Computed properties of Sc2Ru2GeSi (Pmn21)

Sc2Ru2GeSi was derived from Y2Ru2GeSi (Pmn21; itself made from LuRuSi by substitution) by replacing Y by Sc.

Method
Structure relaxed by PBE in the program GPAW. Relaxed separately: the machine-learned potential PET-OMAD-S.

Computing times, on virtual CPUs of a shared server
Method | k-points | One run
PBE (GPAW) | 7×5×5 | 3.6 min on 6 CPUs
LAK (VASP) | 7×5×5 | not given
PET-OMAD-S | n/a | under 1 s on 1 CPU
One run is the wall time to compute the 12-atom cell from scratch, at fixed geometry with those k-points, plus any analysis of its bands, orbitals and charges, which differs between methods.

The density of states is a broadened average over interpolated bands, and can be 20% or more from the value at the Fermi level itself.

Structure
Orthorhombic, Pmn21 (No. 31), with a = 4.208 Å, b = 6.677 Å, c = 7.079 Å
Si 2a (0, 0.959, 0.612)
Ge 2a (0, 0.461, 0.887)
Sc 2a (0, 0.251, 0.311), 2a (0, 0.761, 0.190)
Ru 2a (0, 0.600, 0.560), 2a (0, 0.085, 0.940)

Stability
At 0 K, PET-OMAD-S finds no imaginary vibration in a supercell of 48 atoms.

Properties
Formation energy (eV/atom): PBE gives −0.793, PET-OMAD-S gives −0.848
Volume per atom (Å³): PBE gives 16.57, PET-OMAD-S gives 16.01
Bulk modulus (GPa): PET-OMAD-S gives 145
Density of states within 0.4 eV of E_F (states/eV per atom): PBE gives 0.70

It has no band gap in PBE, and the states at the Fermi level are mainly Ru d and Sc d.